Relaxed structures: Li2NbOsO6

In Li2NbOsO6, one Os atom in 4 was replaced by V, Te or Ta. All runs used one cell of 40 atoms, in which the atoms and the lattice relaxed.

Li2NbOsO6 (R-3), spin-polarized, not the ground state, relaxed in r2SCAN:
{"group": "R-3", "cell": {"a": 5.121, "c": 13.629}, "sites": [["Li", "6c", 0, 0, 0.2793], ["Nb", "3b", 0, 0, 0.5], ["O", "18f", 0.0016, 0.3786, 0.2528], ["Os", "3a", 0, 0, 0]]}

V substituting for Os in Li2NbOsO6 (R-3), 1 in 4, spin-polarized, not the ground state, relaxed in r2SCAN:
{"group": "R-3", "cell": {"a": 10.218, "c": 13.515}, "sites": [["Li", "6c", 0, 0, 0.2154], ["Li", "18f", 0.0012, 0.5021, 0.7232], ["Nb", "3b", 0, 0, 0.5], ["Nb", "9d", 0, 0.5, 0.5], ["O", "18f", 0.0006, 0.8114, 0.7481], ["O", "18f", 0.0015, 0.3118, 0.7466], ["O", "18f", 0.0231, 0.8531, 0.4166], ["O", "18f", 0.0242, 0.1607, 0.9189], ["Os", "9e", 0, 0.5, 0], ["V", "3a", 0, 0, 0]]}

V substituting for Os in Li2NbOsO6 (R-3), 1 in 4, spin-polarized, not the ground state, relaxed in PBEsol (doubtful):
{"group": "R-3", "cell": {"a": 10.22, "c": 13.518}, "sites": [["Li", "6c", 0, 0, 0.2064], ["Li", "18f", 0.0035, 0.5036, 0.7201], ["Nb", "3b", 0, 0, 0.5], ["Nb", "9d", 0, 0.5, 0.5], ["O", "18f", 0.0007, 0.1922, 0.2522], ["O", "18f", 0.0011, 0.3085, 0.746], ["O", "18f", 0.0254, 0.1611, 0.9184], ["O", "18f", 0.0307, 0.8592, 0.4158], ["Os", "9e", 0, 0.5, 0], ["V", "3a", 0, 0, 0]]}

Te substituting for Os in Li2NbOsO6 (R-3), 1 in 4, spin-polarized, not the ground state, relaxed in r2SCAN:
{"group": "R-3", "cell": {"a": 10.264, "c": 13.625}, "sites": [["Li", "6c", 0, 0, 0.2864], ["Li", "18f", 0.007, 0.506, 0.2727], ["Nb", "3b", 0, 0, 0.5], ["Nb", "9d", 0, 0.5, 0.5], ["O", "18f", 0.0002, 0.3088, 0.7498], ["O", "18f", 0.0034, 0.8099, 0.7467], ["O", "18f", 0.016, 0.1622, 0.9206], ["O", "18f", 0.0229, 0.8575, 0.4138], ["Os", "9e", 0, 0.5, 0], ["Te", "3a", 0, 0, 0]]}

Te substituting for Os in Li2NbOsO6 (R-3), 1 in 4, spin-polarized, not the ground state, relaxed in PBEsol:
{"group": "R-3", "cell": {"a": 10.271, "c": 13.593}, "sites": [["Li", "6c", 0, 0, 0.2837], ["Li", "18f", 0.008, 0.5068, 0.272], ["Nb", "3b", 0, 0, 0.5], ["Nb", "9d", 0, 0.5, 0.5], ["O", "18f", 0.0001, 0.6932, 0.2504], ["O", "18f", 0.0027, 0.8081, 0.7467], ["O", "18f", 0.0151, 0.1627, 0.9199], ["O", "18f", 0.0258, 0.8596, 0.4139], ["Os", "9e", 0, 0.5, 0], ["Te", "3a", 0, 0, 0]]}

Ta substituting for Os in Li2NbOsO6 (R-3), 1 in 4, spin-polarized, not the ground state, relaxed in r2SCAN:
{"group": "R-3", "cell": {"a": 10.267, "c": 13.653}, "sites": [["Li", "6c", 0, 0, 0.2793], ["Li", "18f", 0.0023, 0.5006, 0.2789], ["Nb", "3b", 0, 0, 0.5], ["Nb", "9d", 0, 0.5, 0.5], ["O", "18f", 0.0005, 0.8109, 0.7475], ["O", "18f", 0.0019, 0.3114, 0.7461], ["O", "18f", 0.0214, 0.1687, 0.9185], ["O", "18f", 0.0232, 0.8572, 0.4141], ["Os", "9e", 0, 0.5, 0], ["Ta", "3a", 0, 0, 0]]}

Ta substituting for Os in Li2NbOsO6 (R-3), 1 in 4, spin-polarized, not the ground state, relaxed in PBEsol (doubtful):
{"group": "R-3", "cell": {"a": 10.28, "c": 13.622}, "sites": [["Li", "6c", 0, 0, 0.2698], ["Li", "18f", 0.0034, 0.5007, 0.2784], ["Nb", "3b", 0, 0, 0.5], ["Nb", "9d", 0, 0.5, 0.5], ["O", "18f", 0.0009, 0.1926, 0.252], ["O", "18f", 0.0027, 0.3084, 0.745], ["O", "18f", 0.021, 0.1678, 0.9179], ["O", "18f", 0.0304, 0.862, 0.4145], ["Os", "9e", 0, 0.5, 0], ["Ta", "3a", 0, 0, 0]]}
